Relaxed structures: Ca2InBiN

One point defect at a time was put into Ca2InBiN: N vacancy; Ca-on-In antisite. The perfect cell has 30 atoms. Its lattice was held, and the atoms relaxed.

Ca2InBiN (P4/mmm), relaxed in r2SCAN:
{"group": "P4/mmm", "cell": {"a": 4.94, "c": 4.67}, "sites": [["Bi", "1c", 0.5, 0.5, 0], ["Ca", "2e", 0, 0.5, 0.5], ["In", "1a", 0, 0, 0], ["N", "1b", 0, 0, 0.5]]}

Ca2InBiN (P4/mmm), relaxed in PBEsol:
{"group": "P4/mmm", "cell": {"a": 4.881, "c": 4.654}, "sites": [["Bi", "1c", 0.5, 0.5, 0], ["Ca", "2e", 0, 0.5, 0.5], ["In", "1a", 0, 0, 0], ["N", "1b", 0, 0, 0.5]]}

A neutral N vacancy in Ca2InBiN (P4/mmm), 30-atom cell, relaxed in r2SCAN:
{"group": "C2/m", "cell": {"a": 13.596, "b": 9.88, "c": 10.566, "beta": 105.52}, "sites": [["Bi", "4e", 0.25, 0.25, 0], ["Bi", "8j", 0.0861, 0.2478, 0.3312], ["Ca", "2c", 0, 0, 0.5], ["Ca", "2d", 0, 0.5, 0.5], ["Ca", "4g", 0, 0.2385, 0], ["Ca", "4i", 0.1734, 0, 0.1646], ["Ca", "4i", 0.1784, 0.5, 0.1749], ["Ca", "8j", 0.163, 0.2525, 0.667], ["In", "4i", 0.0741, 0, 0.8253], ["In", "4i", 0.0776, 0.5, 0.8375], ["In", "4i", 0.2492, 0, 0.4977], ["N", "2a", 0, 0, 0], ["N", "4i", 0.1576, 0.5, 0.681], ["N", "4i", 0.161, 0, 0.6737]]}

A neutral N vacancy in Ca2InBiN (P4/mmm), 30-atom cell, relaxed in PBEsol:
{"group": "C2/m", "cell": {"a": 13.489, "b": 9.762, "c": 10.511, "beta": 105.97}, "sites": [["Bi", "4e", 0.25, 0.25, 0], ["Bi", "8j", 0.0856, 0.2482, 0.3311], ["Ca", "2c", 0, 0, 0.5], ["Ca", "2d", 0, 0.5, 0.5], ["Ca", "4g", 0, 0.2391, 0], ["Ca", "4i", 0.1725, 0, 0.165], ["Ca", "4i", 0.177, 0.5, 0.1748], ["Ca", "8j", 0.1633, 0.2522, 0.6666], ["In", "4i", 0.0764, 0, 0.827], ["In", "4i", 0.0782, 0.5, 0.8384], ["In", "4i", 0.2492, 0, 0.4969], ["N", "2a", 0, 0, 0], ["N", "4i", 0.1588, 0.5, 0.6796], ["N", "4i", 0.1623, 0, 0.6726]]}

A neutral Ca-on-In antisite in Ca2InBiN (P4/mmm), 30-atom cell, relaxed in r2SCAN:
{"group": "C2/m", "cell": {"a": 13.596, "b": 9.88, "c": 10.566, "beta": 105.52}, "sites": [["Bi", "4h", 0, 0.2497, 0.5], ["Bi", "8j", 0.1632, 0.2436, 0.1621], ["Ca", "2a", 0, 0, 0], ["Ca", "4f", 0.25, 0.25, 0.5], ["Ca", "4i", 0.0882, 0, 0.3385], ["Ca", "4i", 0.0894, 0.5, 0.3298], ["Ca", "4i", 0.2448, 0.5, 0.007], ["Ca", "8j", 0.0843, 0.2535, 0.8298], ["In", "2b", 0, 0.5, 0], ["In", "4i", 0.1521, 0, 0.6627], ["In", "4i", 0.1642, 0.5, 0.67], ["N", "4i", 0.0807, 0.5, 0.8362], ["N", "4i", 0.0855, 0, 0.8281], ["N", "4i", 0.2402, 0, 0.5225]]}

A neutral Ca-on-In antisite in Ca2InBiN (P4/mmm), 30-atom cell, relaxed in PBEsol:
{"group": "C2/m", "cell": {"a": 13.489, "b": 9.762, "c": 10.511, "beta": 105.97}, "sites": [["Bi", "4h", 0, 0.2503, 0.5], ["Bi", "8j", 0.1638, 0.245, 0.1635], ["Ca", "2a", 0, 0, 0], ["Ca", "4f", 0.25, 0.25, 0.5], ["Ca", "4i", 0.0854, 0, 0.339], ["Ca", "4i", 0.087, 0.5, 0.3303], ["Ca", "4i", 0.2452, 0.5, 0.0057], ["Ca", "8j", 0.085, 0.2532, 0.8293], ["In", "2b", 0, 0.5, 0], ["In", "4i", 0.1569, 0, 0.6645], ["In", "4i", 0.1662, 0.5, 0.6672], ["N", "4i", 0.0812, 0.5, 0.8368], ["N", "4i", 0.0852, 0, 0.8298], ["N", "4i", 0.2433, 0, 0.5165]]}
